Y2Ga3 (Cmcm)

The starting structure is a calculated one, made by putting other elements into a structure from the Materials Project or the Crystallography Open Database and relaxing it with the learned potential PET-OMat.

Method
Structure relaxed by r2SCAN in our DFT code. Relaxed separately: the hybrid HSE06 (our DFT code) and PBEsol (our DFT code).

Computing times, on virtual CPUs of a shared AMD EPYC server
Method | k-points | One run
r2SCAN (our DFT code) | 8×8×8 | 2.1 min on 1 CPU
PBEsol (our DFT code) | 8×8×8 | 91 s on 1 CPU
r2SCAN+SOC (our DFT code) | 8×8×8 | 94 s on 4 CPUs
rMS-RPBEl (VASP) | 8×8×8 | not given
HSE06 (our DFT code) | 8×8×8 | 40 s on 16 CPUs
HISS (our DFT code) | 8×8×8 | 57 s on 16 CPUs
One run is the wall time to compute the 10-atom cell from scratch, at fixed geometry with those k-points, plus any analysis of its bands, orbitals and charges, which differs between methods.

HSE06 tends to make a metal's bands too wide and its moments too large, so a GGA is often nearer to measurement. The density of states is a broadened average over interpolated bands, and can be 20% or more from the value at the Fermi level itself.

Structure
The crystal is orthorhombic (Cmcm). Its primitive cell in extended XYZ format, in Å:
10
Lattice="0 0 -4.1267 -4.2237 0 0 -2.1118 12.6956 0" pbc="T T T"
Ga -4.224 9.674 -3.095
Ga -2.112 3.022 -1.032
Ga -4.224 12.088 -3.095
Ga -2.112 0.607 -1.032
Ga -2.112 4.447 -3.095
Ga -4.224 8.248 -1.032
Y -4.224 1.847 -3.095
Y -2.112 10.849 -1.032
Y -2.112 7.542 -3.095
Y -4.224 5.154 -1.032

Properties
Property | r2SCAN | HSE06 | PBEsol
Formation energy (eV/atom) | −0.783 | −0.767 | −0.710
Volume per atom (Å³) | 22.13 | 22.31 | 21.46
Bulk modulus (GPa) | 77 | n/a | 77
Density of states at E_F (states/eV per atom) | 0.48 | 0.39 | 0.62
Shear modulus (GPa) | 57 | n/a | 53
Debye temperature from elasticity (K) | 367 | n/a | 354

It has no band gap in r2SCAN, and the states at the Fermi level are mainly Y d and Ga p. It has none in HSE06 or HISS either.

Stability
At 0 K, PBEsol finds no imaginary vibration at the zone centre, though the machine-learned potential PET-OMat-S finds a vibration that is very soft or unstable.